Computed properties of BaZrPb2Se7 (Imma)

BaZrPb2Se7 was modelled from BaHfGe2O7 (Imma; itself made from La2Sn2O7 by substitution) by replacing Hf by Zr, then replacing Ge by Pb, then replacing O by Se.

PBEsol: plane-wave DFT (VASP), gave the structure
SevenNet-l3i5: machine-learned potential, relaxed for itself

Computing times, on virtual CPUs of a shared server
Method | k-points | One run
PBEsol (VASP) | 5×5×5 | 5.5 min on 16 CPUs
SevenNet-l3i5 | n/a | under 1 s on 1 CPU
One run is the wall time to compute the 22-atom cell from scratch, at fixed geometry with those k-points, plus any analysis of its bands, orbitals and charges, which differs between methods.

An atom moved by 0.8 Å as the cell relaxed, so its bonds may not be those that it was built with. The cell's proportions changed by 23% as it relaxed. A machine-learned potential finds that this structure, once disturbed, distorts and gains at least 139 meV per atom. Spin-orbit coupling is left out of the properties listed below, though the crystal holds Pb.

The crystal is orthorhombic (Imma). Its primitive cell in POSCAR format:
BaZrPb2Se7
1.0
-4.7969 4.3534 7.9955
4.7969 -4.3534 7.9955
4.7969 4.3534 -7.9955
Se Pb Ba Zr
14 4 2 2
Direct
0.4163 0.1663 0.25
0.5837 0.8337 0.75
0.6148 0.3648 0.25
0.8939 0.1439 0.75
0.162 0.8389 0.7274
0.162 0.4346 0.323
0.6116 0.8389 0.177
0.6116 0.4346 0.7726
0.1061 0.8561 0.25
0.3884 0.1611 0.823
0.838 0.5654 0.677
0.3852 0.6352 0.75
0.3884 0.5654 0.2274
0.838 0.1611 0.2726
0 0 0.5
0.5 0.5 0
0 0.5 0
0 0.5 0.5
0 0 0
0.5 0 0.5
0.5 0.5 0.5
0.5 0 0

At 0 K, SevenNet-l3i5 finds it unstable, with imaginary vibration at the zone centre (down to 77i cm⁻¹).

Band gap (eV): PBEsol gives 0.16
Formation energy (eV/atom): PBEsol gives −0.700, SevenNet-l3i5 gives −0.763
Volume per atom (Å³): PBEsol gives 30.36, SevenNet-l3i5 gives 32.01

The PBEsol gap is so narrow that the bands may be crossed or inverted.